Monoclinic ZrIr3Si3Ge from first principles

This crystal was built from ZrPt3Si3Ge (Pm; itself made from PtSi by substitution) by replacing Pt by Ir.

PBEsol: plane-wave DFT (VASP), gave the structure
PET-MAD-S 1.6: machine-learned potential, relaxed for itself

Computing times, on virtual CPUs of a shared server
Method | k-points | One run
PBEsol (VASP) | 7×10×6 | 3.9 min on 2 CPUs
r2SCAN (VASP) | 7×10×6 | 3.2 min on 6 CPUs
PET-MAD-S 1.6 | n/a | under 1 s on 1 CPU
One run is the wall time to compute the 8-atom cell from scratch, at fixed geometry with those k-points, plus any analysis of its bands, orbitals and charges, which differs between methods.

The density of states is a broadened average over interpolated bands, and can be 20% or more from the value at the Fermi level itself.

Property | Method and value
Formation energy (eV/atom) | PBEsol gives −0.617, PET-MAD-S 1.6 gives −0.616
Volume per atom (Å³) | PBEsol gives 15.47, PET-MAD-S 1.6 gives 15.74
Bulk modulus (GPa) | PET-MAD-S 1.6 gives 158
Density of states at E_F (states/eV per atom) | PBEsol gives 0.32

It has no band gap in PBEsol, and the states at the Fermi level are mainly Ir d and Zr d.

At 0 K, PET-MAD-S 1.6 finds no imaginary vibration in a supercell of 64 atoms.

The crystal is monoclinic (Pm). Its primitive cell in JSON:
{"lattice_angstrom": [[5.5759, 0.0, -0.05], [0.0, 3.7971, 0.0], [-1.1601, 0.0, 5.8565]], "species": ["Si", "Si", "Si", "Ge", "Zr", "Ir", "Ir", "Ir"], "fractional": [[0.6471, 0.0, 0.1036], [0.1762, 0.0, 0.3946], [0.8, 0.5, 0.5954], [0.3727, 0.5, 0.829], [0.0674, 0.0, 0.902], [0.5442, 0.0, 0.668], [0.4504, 0.5, 0.2654], [0.9421, 0.5, 0.2421]]}